Relaxed structures: Zr2In

Films of Zr2In were cut with (10-10) or (11-20) faces. Each has the bulk's composition, and bare surfaces. The in-plane lattice was held at the bulk's, and all atoms relaxed.

Zr2In (P63/mmc), relaxed in PBEsol (our DFT code):
{"group": "P6_3/mmc", "cell": {"a": 5.01, "c": 5.967}, "sites": [["In", "2d", "1/3", "2/3", 0.75], ["Zr", "2a", 0, 0, 0], ["Zr", "2c", "1/3", "2/3", 0.25]]}

Zr2In (P63/mmc), relaxed in vdW-DF3-opt1 (Quantum ESPRESSO):
{"group": "P6_3/mmc", "cell": {"a": 5.021, "c": 5.973}, "sites": [["In", "2d", "1/3", "2/3", 0.75], ["Zr", "2a", 0, 0, 0], ["Zr", "2c", "1/3", "2/3", 0.25]]}

Zr2In (P63/mmc), relaxed in r2SCAN+rVV10+SOC (our DFT code):
{"group": "P6_3/mmc", "cell": {"a": 5.044, "c": 6.025}, "sites": [["In", "2d", "1/3", "2/3", 0.75], ["Zr", "2a", 0, 0, 0], ["Zr", "2c", "1/3", "2/3", 0.25]]}

Zr2In (P63/mmc), relaxed in optB88-vdW (CP2K):
{"group": "P6_3/mmc", "cell": {"a": 5.075, "c": 6.034}, "sites": [["In", "2d", "1/3", "2/3", 0.75], ["Zr", "2a", 0, 0, 0], ["Zr", "2c", "1/3", "2/3", 0.25]]}

The (10-10) surface of Zr2In (P63/mmc), 8.7 Å film, relaxed in r2SCAN (our DFT code):
12
Lattice="5.0612 0 0 0 6.0502 0 0 0 20.2322" pbc="T T F"
In 0 4.538 6.437
Zr 0 1.513 6.527
Zr 2.531 0.061 7.924
Zr 2.531 2.964 7.924
Zr 0 4.538 9.34
In 0 1.513 9.413
In 2.531 4.538 10.819
Zr 2.531 1.513 10.892
Zr 0 3.086 12.308
Zr 0 5.989 12.308
Zr 2.531 4.538 13.705
In 2.531 1.513 13.795

The (10-10) surface of Zr2In (P63/mmc), 8.7 Å film, relaxed in PBEsol (our DFT code):
12
Lattice="5.0099 0 0 0 5.9675 0 0 0 20.2322" pbc="T T F"
In 0 4.476 6.452
Zr 0 1.492 6.597
Zr 2.505 0.052 7.938
Zr 2.505 2.932 7.938
Zr 0 4.476 9.328
In 0 1.492 9.443
In 2.505 4.476 10.789
Zr 2.505 1.492 10.904
Zr 0 3.036 12.294
Zr 0 5.916 12.294
Zr 2.505 4.476 13.635
In 2.505 1.492 13.78

The (10-10) surface of Zr2In (P63/mmc), 8.7 Å film, relaxed in vdW-DF3-opt1 (Quantum ESPRESSO):
12
Lattice="5.0205 0 0 0 5.9735 0 0 0 20.2322" pbc="T T F"
In 0 4.48 6.441
Zr 0 1.493 6.587
Zr 2.51 0.052 7.934
Zr 2.51 2.935 7.934
Zr 0 4.48 9.327
In 0 1.493 9.44
In 2.51 4.48 10.792
Zr 2.51 1.493 10.905
Zr 0 3.038 12.298
Zr 0 5.922 12.298
Zr 2.51 4.48 13.645
In 2.51 1.493 13.791

The (10-10) surface of Zr2In (P63/mmc), 8.7 Å film, relaxed in r2SCAN+rVV10+SOC (our DFT code):
12
Lattice="5.0438 0 0 0 6.0246 0 0 0 20.2322" pbc="T T F"
Zr 0 1.506 6.529
In 0 4.518 6.451
Zr 2.522 0.055 7.926
Zr 2.522 2.957 7.926
Zr 0 4.518 9.346
In 0 1.506 9.411
In 2.522 4.518 10.821
Zr 2.522 1.506 10.886
Zr 0 3.067 12.306
Zr 0 5.97 12.306
Zr 2.522 4.518 13.704
In 2.522 1.506 13.781

The (10-10) surface of Zr2In (P63/mmc), 8.7 Å film, relaxed in optB88-vdW (CP2K):
12
Lattice="5.075 0 0 0 6.0336 0 0 0 20.2322" pbc="T T F"
In 0 4.525 6.383
Zr 0 1.508 6.551
Zr 2.537 0.064 7.921
Zr 2.537 2.953 7.921
Zr 0 4.525 9.308
In 0 1.508 9.436
In 2.537 4.525 10.797
Zr 2.537 1.508 10.924
Zr 0 3.081 12.311
Zr 0 5.969 12.311
Zr 2.537 4.525 13.681
In 2.537 1.508 13.85

The (11-20) surface of Zr2In (P63/mmc), 10.0 Å film, relaxed in r2SCAN (our DFT code):
24
Lattice="6.0502 0 0 0 8.7662 0 0 0 20.5159" pbc="T T F"
In 1.513 1.564 6.353
In 4.538 7.202 6.353
Zr 4.538 1.423 6.515
Zr 1.513 7.343 6.515
Zr 0 4.383 6.603
Zr 3.025 4.383 6.603
Zr 0 0 8.879
Zr 3.025 0 8.879
Zr 1.513 2.918 8.984
In 4.538 2.933 9.032
In 1.513 5.833 9.032
Zr 4.538 5.849 8.984
In 1.513 1.45 11.484
Zr 4.538 1.466 11.532
Zr 1.513 7.301 11.532
In 4.538 7.316 11.484
Zr 0 4.383 11.637
Zr 3.025 4.383 11.637
Zr 0 0 13.913
Zr 3.025 0 13.913
Zr 1.513 2.96 14.001
Zr 4.538 5.807 14.001
In 4.538 2.819 14.163
In 1.513 5.948 14.163

The (11-20) surface of Zr2In (P63/mmc), 10.0 Å film, relaxed in PBEsol (our DFT code):
24
Lattice="5.9675 0 0 0 8.6775 0 0 0 20.5159" pbc="T T F"
In 1.492 1.533 6.377
In 4.476 7.145 6.377
Zr 4.476 1.432 6.581
Zr 0 4.339 6.647
Zr 2.984 4.339 6.647
Zr 1.492 7.246 6.581
Zr 0 0 8.894
Zr 2.984 0 8.894
Zr 1.492 2.886 8.982
Zr 4.476 5.791 8.982
In 4.476 2.907 9.063
In 1.492 5.77 9.063
In 1.492 1.431 11.453
Zr 4.476 1.453 11.534
Zr 1.492 7.225 11.534
In 4.476 7.246 11.453
Zr 0 4.339 11.622
Zr 2.984 4.339 11.622
Zr 0 0 13.869
Zr 2.984 0 13.869
Zr 1.492 2.907 13.935
Zr 4.476 5.77 13.935
In 4.476 2.806 14.139
In 1.492 5.872 14.139

The (11-20) surface of Zr2In (P63/mmc), 10.0 Å film, relaxed in vdW-DF3-opt1 (Quantum ESPRESSO):
24
Lattice="5.9735 0 0 0 8.6958 0 0 0 20.5159" pbc="T T F"
In 1.493 1.535 6.36
In 4.48 7.161 6.36
Zr 4.48 1.434 6.576
Zr 0 4.348 6.635
Zr 2.987 4.348 6.635
Zr 1.493 7.262 6.576
Zr 0 0 8.892
Zr 2.987 0 8.892
Zr 1.493 2.89 8.974
Zr 4.48 5.806 8.974
In 4.48 2.914 9.063
In 1.493 5.781 9.063
In 1.493 1.434 11.452
Zr 4.48 1.458 11.542
Zr 1.493 7.238 11.542
In 4.48 7.262 11.452
Zr 0 4.348 11.624
Zr 2.987 4.348 11.624
Zr 0 0 13.881
Zr 2.987 0 13.881
Zr 1.493 2.914 13.94
Zr 4.48 5.782 13.94
In 4.48 2.813 14.156
In 1.493 5.883 14.156

The (11-20) surface of Zr2In (P63/mmc), 10.0 Å film, relaxed in r2SCAN+rVV10+SOC (our DFT code):
24
Lattice="6.0246 0 0 0 8.7361 0 0 0 20.5159" pbc="T T F"
In 1.506 1.559 6.371
In 4.518 7.178 6.371
Zr 4.518 1.419 6.521
Zr 1.506 7.317 6.521
Zr 0 4.368 6.608
Zr 3.012 4.368 6.608
Zr 0 0 8.889
Zr 3.012 0 8.889
Zr 1.506 2.908 8.993
In 4.518 2.922 9.031
In 1.506 5.814 9.031
Zr 4.518 5.828 8.993
In 1.506 1.446 11.484
Zr 4.518 1.46 11.523
Zr 1.506 7.276 11.523
In 4.518 7.29 11.484
Zr 0 4.368 11.627
Zr 3.012 4.368 11.627
Zr 0 0 13.908
Zr 3.012 0 13.908
Zr 1.506 2.949 13.995
Zr 4.518 5.787 13.995
In 4.518 2.809 14.145
In 1.506 5.927 14.145

The (11-20) surface of Zr2In (P63/mmc), 10.0 Å film, relaxed in optB88-vdW (CP2K):
24
Lattice="6.0336 0 0 0 8.7901 0 0 0 20.5159" pbc="T T F"
In 1.508 1.547 6.286
In 4.525 7.244 6.286
Zr 4.525 1.457 6.547
Zr 1.508 7.333 6.547
Zr 0 4.395 6.601
Zr 3.017 4.395 6.601
Zr 0 0 8.869
Zr 3.017 0 8.869
Zr 1.508 2.917 8.943
Zr 4.525 5.873 8.943
In 4.525 2.948 9.065
In 1.508 5.842 9.065
In 1.508 1.447 11.451
In 4.525 7.343 11.451
Zr 4.525 1.478 11.573
Zr 0 4.395 11.646
Zr 3.017 4.395 11.646
Zr 1.508 7.312 11.573
Zr 0 0 13.915
Zr 3.017 0 13.915
Zr 1.508 2.938 13.968
Zr 4.525 5.852 13.968
In 4.525 2.848 14.23
In 1.508 5.942 14.23
